Relaxed structures: Co4NiAl5

Films of Co4NiAl5 with (110) faces were cut to different thicknesses. Each has the bulk's composition, and bare surfaces. The in-plane lattice was held at the bulk's, and all atoms relaxed.

The (110) surface of Co4NiAl5 (P4/mmm), 4.0 Å film, relaxed in r2SCAN:
20
Lattice="14.3082 0 0 0 3.9847 0 0 0 14.9878" pbc="T T F"
Al 1.451 0 6.415
Al 4.289 0 6.447
Al 7.154 0 6.448
Al 10.02 0 6.447
Al 12.857 0 6.415
Ni 0 1.992 6.585
Co 2.847 1.992 6.565
Co 5.719 1.992 6.566
Co 8.589 1.992 6.566
Co 11.461 1.992 6.565
Ni 0 0 8.403
Co 2.847 0 8.423
Co 5.719 0 8.422
Co 8.589 0 8.422
Co 11.461 0 8.423
Al 4.289 1.992 8.541
Al 7.154 1.992 8.539
Al 10.02 1.992 8.541
Al 1.451 1.992 8.572
Al 12.857 1.992 8.572

The (110) surface of Co4NiAl5 (P4/mmm), 4.0 Å film, relaxed in PBEsol:
20
Lattice="14.3659 0 0 0 3.9758 0 0 0 14.9878" pbc="T T F"
Al 1.466 0 6.39
Al 4.31 0 6.407
Al 7.183 0 6.403
Al 10.056 0 6.407
Al 12.9 0 6.39
Ni 0 1.988 6.609
Co 2.866 1.988 6.589
Co 5.745 1.988 6.602
Co 8.621 1.988 6.602
Co 11.5 1.988 6.589
Ni 0 0 8.379
Co 2.866 0 8.399
Co 5.745 0 8.386
Co 8.621 0 8.386
Co 11.5 0 8.399
Al 1.466 1.988 8.598
Al 4.31 1.988 8.581
Al 7.183 1.988 8.585
Al 10.056 1.988 8.581
Al 12.9 1.988 8.598

The (110) surface of Co4NiAl5 (P4/mmm), 6.0 Å film, relaxed in r2SCAN:
30
Lattice="14.3082 0 0 0 3.9847 0 0 0 16.9757" pbc="T T F"
Al 1.449 0 6.378
Al 4.286 0 6.429
Al 7.154 0 6.438
Al 10.022 0 6.429
Al 12.86 0 6.378
Ni 0 1.992 6.592
Co 2.851 1.992 6.566
Co 5.717 1.992 6.58
Co 8.591 1.992 6.58
Co 11.458 1.992 6.566
Ni 0 0 8.488
Co 2.842 0 8.488
Co 5.716 0 8.488
Co 8.592 0 8.488
Co 11.466 0 8.488
Al 1.466 1.992 8.488
Al 4.285 1.992 8.488
Al 7.154 1.992 8.488
Al 10.024 1.992 8.488
Al 12.842 1.992 8.488
Ni 0 1.992 10.384
Co 2.851 1.992 10.41
Co 5.717 1.992 10.396
Co 8.591 1.992 10.396
Co 11.458 1.992 10.41
Al 4.286 0 10.547
Al 7.154 0 10.538
Al 10.022 0 10.547
Al 1.449 0 10.598
Al 12.86 0 10.598

The (110) surface of Co4NiAl5 (P4/mmm), 6.0 Å film, relaxed in PBEsol:
30
Lattice="14.3659 0 0 0 3.9758 0 0 0 16.9757" pbc="T T F"
Al 1.463 0 6.376
Al 4.31 0 6.418
Al 7.183 0 6.427
Al 10.056 0 6.418
Al 12.903 0 6.376
Ni 0 1.988 6.594
Co 2.867 1.988 6.572
Co 5.741 1.988 6.585
Co 8.625 1.988 6.585
Co 11.498 1.988 6.572
Ni 0 0 8.488
Co 2.856 0 8.488
Co 5.741 0 8.488
Co 8.625 0 8.488
Co 11.509 0 8.488
Al 1.475 1.988 8.488
Al 4.305 1.988 8.488
Al 7.183 1.988 8.488
Al 10.061 1.988 8.488
Al 12.891 1.988 8.488
Ni 0 1.988 10.382
Co 2.867 1.988 10.404
Co 5.741 1.988 10.39
Co 8.625 1.988 10.39
Co 11.498 1.988 10.404
Al 7.183 0 10.549
Al 1.463 0 10.6
Al 4.31 0 10.558
Al 10.056 0 10.558
Al 12.903 0 10.6

The (110) surface of Co4NiAl5 (P4/mmm), 8.0 Å film, relaxed in r2SCAN:
40
Lattice="14.3082 0 0 0 3.9847 0 0 0 18.9635" pbc="T T F"
Al 1.462 0 6.37
Al 4.296 0 6.409
Al 7.154 0 6.422
Al 10.012 0 6.409
Al 12.846 0 6.37
Ni 0 1.992 6.569
Co 2.855 1.992 6.56
Co 5.722 1.992 6.573
Co 8.586 1.992 6.573
Co 11.453 1.992 6.56
Ni 0 0 8.502
Co 2.854 0 8.502
Co 5.72 0 8.503
Co 8.588 0 8.503
Co 11.455 0 8.502
Al 1.47 1.992 8.467
Al 4.295 1.992 8.478
Al 7.154 1.992 8.482
Al 10.013 1.992 8.478
Al 12.838 1.992 8.467
Al 1.47 0 10.496
Al 4.295 0 10.485
Al 7.154 0 10.482
Al 10.013 0 10.485
Al 12.838 0 10.496
Ni 0 1.992 10.461
Co 2.854 1.992 10.462
Co 5.72 1.992 10.461
Co 8.588 1.992 10.461
Co 11.455 1.992 10.462
Ni 0 0 12.394
Co 2.855 0 12.403
Co 5.722 0 12.39
Co 8.586 0 12.39
Co 11.453 0 12.403
Al 7.154 1.992 12.542
Al 1.462 1.992 12.594
Al 4.296 1.992 12.554
Al 10.012 1.992 12.554
Al 12.846 1.992 12.594
